Relaxed structures: Mg6SeTe5

Films of Mg6SeTe5 with (10-10) faces were cut to different thicknesses. Each has the bulk's composition, and bare surfaces. Indices refer to the conventional cell of the ordered crystal (P-3m1). On the cubic axes of the simpler crystal in which Se and Te aren't told apart, (10-10) is of the type {211}. The in-plane lattice was held at the bulk's, and all atoms relaxed.

The (10-10) surface of Mg6SeTe5 (P-3m1), 3.6 Å film, relaxed in PBEsol (VASP):
12
Lattice="4.1255 0 0 0 20.1932 0 0 0 15.3818" pbc="T T F"
Te 0 14.153 5.886
Te 0 3.933 6.124
Mg 0 11.769 6.905
Mg 0 1.516 7.06
Mg 2.063 15.212 7.572
Se 2.063 0 7.691
Te 2.063 10.097 7.691
Mg 2.063 4.981 7.809
Mg 0 18.677 8.321
Mg 0 8.424 8.477
Te 0 16.261 9.258
Te 0 6.04 9.496

The (10-10) surface of Mg6SeTe5 (P-3m1), 7.1 Å film, relaxed in PBEsol (VASP):
24
Lattice="4.1255 0 0 0 20.1932 0 0 0 18.9545" pbc="T T F"
Te 0 13.216 6.432
Te 0 2.939 6.515
Mg 0 8.594 7.214
Mg 0 19.164 7.262
Mg 2.063 14.643 7.503
Mg 2.063 4.294 7.689
Te 2.063 10.13 7.783
Se 2.063 0.064 8.024
Te 0 16.698 8.357
Te 0 6.31 8.569
Mg 0 12.12 8.971
Mg 0 1.882 9.067
Mg 2.063 18.311 9.888
Mg 2.063 8.074 9.984
Te 2.063 13.883 10.386
Te 2.063 3.495 10.597
Se 0 20.129 10.931
Te 0 10.064 11.171
Mg 0 15.899 11.265
Mg 0 5.55 11.452
Mg 2.063 1.029 11.692
Mg 2.063 11.599 11.741
Te 2.063 17.254 12.44
Te 2.063 6.977 12.523

The (10-10) surface of Mg6SeTe5 (P-3m1), 10.7 Å film, relaxed in PBEsol (VASP):
36
Lattice="4.1255 0 0 0 20.1932 0 0 0 22.5272" pbc="T T F"
Te 0 14.23 5.335
Te 0 3.441 6.794
Mg 2.063 15.291 6.822
Te 2.063 10.229 6.877
Mg 0 12.308 7.22
Mg 0 19.518 7.267
Se 2.063 0.466 8.045
Mg 2.063 4.689 8.034
Te 0 17.046 8.23
Mg 0 9.289 8.424
Mg 0 2.063 9.224
Te 2.063 13.529 9.216
Te 0 6.666 9.343
Mg 2.063 18.823 9.94
Mg 0 15.113 10.496
Te 2.063 3.489 10.726
Mg 2.063 7.993 10.912
Se 0 0 11.264
Te 0 10.097 11.264
Mg 2.063 12.201 11.616
Te 2.063 16.705 11.801
Mg 0 5.08 12.032
Mg 2.063 1.371 12.587
Te 0 13.527 13.184
Te 2.063 6.664 13.312
Mg 0 18.13 13.304
Mg 0 10.904 14.103
Te 0 3.147 14.297
Mg 2.063 15.504 14.493
Se 2.063 19.727 14.482
Mg 0 0.675 15.26
Mg 0 7.886 15.307
Mg 2.063 4.902 15.705
Te 2.063 9.965 15.65
Te 0 16.752 15.733
Te 0 5.963 17.192
